In6CN2 (C2/m)

In6CN2 was modelled from Sc6CN2 (C2/m) by replacing Sc by In.

How was it computed?
Structure relaxed by r2SCAN in a DFT program. Relaxed separately: the hybrid HSE06, PBEsol and the machine-learned potential MACE-MPA-0.

Computing times, on virtual CPUs of a shared AMD EPYC server
Method | k-points | One run
r2SCAN | 10×5×10 | 2.1 min on 1 CPU
PBEsol | 10×5×10 | 82 s on 1 CPU
HSE06 | 10×5×10 | 51 s on 12 CPUs
MACE-MPA-0 | n/a | under 1 s on 1 CPU
One run is the wall time to compute the 9-atom cell from scratch, at fixed geometry with those k-points, plus any analysis of its bands, orbitals and charges, which differs between methods.

The cell's proportions changed by 49% as it relaxed. The formation energy's elemental references include diamond-cubic C. HSE06 tends to make a metal's bands too wide and its moments too large, so a GGA is often nearer to measurement. The density of states is a broadened average over interpolated bands, and can be 20% or more from the value at the Fermi level itself.

Where are the atoms?
The crystal is monoclinic (C2/m). Its primitive cell in extended XYZ format, in Å:
9
Lattice="0 3.4625 0 -1.2934 0 7.7317 5.8209 -1.7312 -0.0061" pbc="T T T"
C 0 0 0
N 3.013 0 5.095
N 1.515 1.731 2.631
In 2.102 0 1.058
In 2.425 1.731 6.667
In 0.882 0 4.113
In 3.645 1.731 3.612
In -0.659 1.731 6.241
In 5.186 0 1.485

What does the calculation predict?
Formation energy (eV/atom): r2SCAN gives 0.348, HSE06 gives 0.499, PBEsol gives 0.407, MACE-MPA-0 gives 0.465
Volume per atom (Å³): r2SCAN gives 17.31, HSE06 gives 17.20, PBEsol gives 17.06, MACE-MPA-0 gives 18.07
Bulk modulus (GPa): r2SCAN gives 87, PBEsol gives 86, MACE-MPA-0 gives 72
Density of states at E_F (states/eV per atom): r2SCAN gives 0.22, HSE06 gives 0.20, PBEsol gives 0.23
Shear modulus (GPa): r2SCAN gives 39, MACE-MPA-0 gives 21
Debye temperature from elasticity (K): r2SCAN gives 288, MACE-MPA-0 gives 213

It has no band gap in r2SCAN, and the states at the Fermi level are mainly In p and In s. It has none in HSE06 either.

What is known of its stability?
At 0 K, PBEsol finds no imaginary vibration at the zone centre. In r2SCAN it is unstable against its elements.